Relaxed structures: Ti4CoCu3

In Ti4CoCu3, one Cu atom in 12 (next to 2 Co, 6 Cu and 6 Ti) was replaced by Ag or Cd. All runs used one cell of 32 atoms, in which the atoms and the lattice relaxed.

Ti4CoCu3 (P4mm), relaxed in r2SCAN:
{"group": "P4mm", "cell": {"a": 4.312, "c": 5.952}, "sites": [["Co", "1a", 0, 0, 0.8671], ["Cu", "1b", 0.5, 0.5, 0.8969], ["Cu", "2c", 0, 0.5, 0.1082], ["Ti", "1a", 0, 0, 0.3566], ["Ti", "1b", 0.5, 0.5, 0.3548], ["Ti", "2c", 0, 0.5, 0.6541]]}

Ti4CoCu3 (P4mm), relaxed in PBEsol:
{"group": "P4mm", "cell": {"a": 4.286, "c": 5.902}, "sites": [["Co", "1a", 0, 0, 0.8665], ["Cu", "1b", 0.5, 0.5, 0.896], ["Cu", "2c", 0, 0.5, 0.1089], ["Ti", "1a", 0, 0, 0.3573], ["Ti", "1b", 0.5, 0.5, 0.3558], ["Ti", "2c", 0, 0.5, 0.6533]]}

Ti4CoCu3 (P4mm), relaxed in HSE06:
{"group": "P4mm", "cell": {"a": 4.295, "c": 6.043}, "sites": [["Co", "1a", 0, 0, 0.8599], ["Cu", "1b", 0.5, 0.5, 0.8978], ["Cu", "2c", 0, 0.5, 0.1083], ["Ti", "1a", 0, 0, 0.3601], ["Ti", "1b", 0.5, 0.5, 0.3587], ["Ti", "2c", 0, 0.5, 0.6534]]}

Ag substituting for Cu (next to 2 Co, 6 Cu and 6 Ti) in Ti4CoCu3 (P4mm), 1 in 12, relaxed in r2SCAN:
32
Lattice="4.3275 4.3236 5.9937 -4.3275 4.3236 -5.9937 -4.3275 4.3236 5.9937" pbc="T T T"
Ti -2.154 4.323 -2.069
Ti -4.327 6.485 -2.053
Cu -2.157 6.485 -0.613
Ag 0 2.162 0.634
Cu -2.157 4.322 0.649
Cu -4.327 6.485 0.642
Cu -6.498 8.649 0.649
Cu -2.157 8.649 0.649
Cu 0 6.485 0.659
Ti -4.327 4.324 2.133
Ti -6.489 6.485 2.126
Ti -2.166 6.485 2.126
Ti -4.327 8.647 2.133
Ti 0 4.366 2.183
Ti 0 8.605 2.183
Ti -2.174 4.324 3.925
Ti 2.174 4.324 3.925
Ti -4.327 6.485 3.886
Ti 0 6.485 3.917
Ti -2.174 8.647 3.925
Ti -4.327 10.809 3.92
Co 0 4.329 5.198
Co 0 8.642 5.198
Co -4.327 8.727 5.152
Cu -2.087 6.485 5.345
Cu 2.087 6.485 5.345
Cu -2.171 10.809 5.38
Cu -2.17 8.645 6.643
Cu 0 6.485 6.655
Ti -2.123 6.485 8.149
Ti 2.123 6.485 8.149
Co 0 8.568 11.146

Ag substituting for Cu (next to 2 Co, 6 Cu and 6 Ti) in Ti4CoCu3 (P4mm), 1 in 12, relaxed in PBEsol:
32
Lattice="4.3017 4.2984 5.9383 -4.3017 4.2984 -5.9383 -4.3017 4.2984 5.9383" pbc="T T T"
Ti -2.141 4.298 -2.055
Ti -4.302 6.448 -2.042
Cu -2.144 6.448 -0.613
Ag 0 2.149 0.636
Cu -2.142 4.296 0.648
Cu -4.302 6.448 0.639
Cu -6.461 8.6 0.648
Cu -2.142 8.6 0.648
Cu 0 6.448 0.657
Ti -4.302 4.299 2.116
Ti -6.45 6.448 2.111
Ti -2.153 6.448 2.111
Ti -4.302 8.597 2.116
Ti 0 4.34 2.166
Ti 0 8.555 2.166
Ti -4.302 6.448 3.847
Ti -2.161 4.299 3.884
Ti 2.161 4.299 3.884
Ti 0 6.448 3.876
Ti -2.161 8.597 3.884
Ti -4.302 10.746 3.879
Co 0 4.304 5.147
Co 0 8.591 5.147
Co -4.302 8.672 5.103
Cu -2.079 6.448 5.29
Cu 2.079 6.448 5.29
Cu -2.158 10.746 5.325
Cu 0 6.448 6.596
Cu -2.16 8.594 6.586
Ti -2.111 6.448 8.08
Ti 2.111 6.448 8.08
Co 0 8.522 11.041

Ag substituting for Cu (next to 2 Co, 6 Cu and 6 Ti) in Ti4CoCu3 (P4mm), 1 in 12, relaxed in HSE06:
32
Lattice="4.3049 4.3001 6.1 -4.3049 4.3001 -6.1 -4.3049 4.3001 6.1" pbc="T T T"
Ti -2.143 4.301 -2.112
Ti -4.305 6.45 -2.102
Cu -2.15 6.45 -0.618
Ag 0 2.15 0.651
Cu -2.149 4.298 0.661
Cu -4.305 6.45 0.655
Cu 0 6.45 0.665
Cu -6.461 8.602 0.661
Cu -2.149 8.602 0.661
Ti -4.305 4.301 2.2
Ti 0 4.34 2.238
Ti -6.456 6.45 2.191
Ti -2.153 6.45 2.191
Ti -4.305 8.6 2.2
Ti 0 8.561 2.238
Ti -2.162 4.299 3.988
Ti 2.162 4.299 3.988
Ti -4.305 6.45 3.96
Ti 0 6.45 3.984
Ti -2.162 8.601 3.988
Ti -4.305 10.75 3.988
Co 0 4.303 5.243
Co 0 8.597 5.243
Co -4.305 8.66 5.198
Cu -2.081 6.45 5.445
Cu 2.081 6.45 5.445
Cu -2.155 10.75 5.482
Cu 0 6.45 6.775
Cu -2.156 8.598 6.761
Ti -2.116 6.45 8.315
Ti 2.116 6.45 8.315
Co 0 8.54 11.298

Cd substituting for Cu (next to 2 Co, 6 Cu and 6 Ti) in Ti4CoCu3 (P4mm), 1 in 12, relaxed in r2SCAN:
32
Lattice="4.3318 4.3241 6.0189 -4.3318 4.3241 -6.0189 -4.3318 4.3241 6.0189" pbc="T T T"
Ti -2.15 4.323 -2.073
Ti -4.332 6.486 -2.067
Co -4.332 4.324 -0.804
Cu -6.494 6.486 -0.614
Cu -2.17 6.486 -0.614
Cd 0 2.162 0.615
Cu 0 6.486 0.648
Cu -2.154 4.319 0.657
Cu -4.332 6.486 0.653
Cu -6.509 8.654 0.657
Cu -2.154 8.654 0.657
Ti -2.162 6.486 2.133
Ti -4.332 8.653 2.136
Ti 0 4.393 2.214
Ti 0 8.579 2.214
Ti -4.332 6.486 3.849
Ti -2.182 4.325 3.946
Ti 2.182 4.325 3.946
Ti 0 6.486 3.944
Ti -2.182 8.647 3.946
Ti -4.332 10.81 3.955
Co 0 4.324 5.215
Co -4.332 8.703 5.169
Cu -2.093 6.486 5.358
Cu 2.093 6.486 5.358
Cu 0 6.486 6.668
Cu -2.177 8.643 6.676
Ti -2.095 6.486 8.202
Ti 2.095 6.486 8.202
Ti 0 8.643 8.155
Ti -2.17 10.81 8.152
Co 0 8.593 11.188

Cd substituting for Cu (next to 2 Co, 6 Cu and 6 Ti) in Ti4CoCu3 (P4mm), 1 in 12, relaxed in PBEsol:
32
Lattice="4.3063 4.2991 5.9627 -4.3063 4.2991 -5.9627 -4.3063 4.2991 5.9627" pbc="T T T"
Ti -2.139 4.299 -2.059
Ti -4.306 6.449 -2.054
Co -4.306 4.3 -0.797
Cu -6.456 6.449 -0.613
Cu -2.157 6.449 -0.613
Cd 0 2.15 0.615
Cu 0 6.449 0.646
Cu -2.14 4.294 0.655
Cu -4.306 6.449 0.651
Cu -6.472 8.604 0.655
Cu -2.14 8.604 0.655
Ti -2.148 6.449 2.118
Ti -4.306 8.604 2.119
Ti 0 4.366 2.197
Ti 0 8.531 2.197
Ti -4.306 6.449 3.809
Ti -2.167 4.299 3.904
Ti 2.167 4.299 3.904
Ti 0 6.449 3.903
Ti -2.167 8.598 3.904
Ti -4.306 10.748 3.913
Co -4.306 8.651 5.118
Co 0 4.298 5.165
Cu -2.083 6.449 5.303
Cu 2.083 6.449 5.303
Cu 0 6.449 6.61
Cu -2.166 8.593 6.618
Ti -2.084 6.449 8.131
Ti 2.084 6.449 8.131
Ti 0 8.592 8.082
Ti -2.158 10.748 8.081
Co 0 8.545 11.08

Cd substituting for Cu (next to 2 Co, 6 Cu and 6 Ti) in Ti4CoCu3 (P4mm), 1 in 12, relaxed in HSE06:
32
Lattice="4.3047 4.296 6.1399 -4.3047 4.296 -6.1399 -4.3047 4.296 6.1399" pbc="T T T"
Ti -2.135 4.296 -2.123
Ti -4.305 6.444 -2.123
Co -4.305 4.3 -0.869
Cu -6.449 6.444 -0.62
Cu -2.16 6.444 -0.62
Cd 0 2.148 0.626
Cu -2.144 4.29 0.67
Cu -4.305 6.444 0.67
Cu 0 6.444 0.654
Cu -6.465 8.598 0.67
Cu -2.144 8.598 0.67
Ti -2.148 6.444 2.206
Ti -4.305 8.597 2.212
Ti 0 4.362 2.277
Ti 0 8.526 2.277
Ti -4.305 6.444 3.932
Ti -2.17 4.296 4.017
Ti 2.17 4.296 4.017
Ti 0 6.444 4.023
Ti -2.17 8.592 4.017
Ti -4.305 10.74 4.028
Co -4.305 8.629 5.229
Co 0 4.292 5.271
Cu -2.084 6.444 5.472
Cu 2.084 6.444 5.472
Cu 0 6.444 6.806
Cu -2.161 8.586 6.81
Ti -2.157 10.74 8.346
Ti -2.088 6.444 8.388
Ti 2.088 6.444 8.388
Ti 0 8.587 8.352
Co 0 8.555 11.369
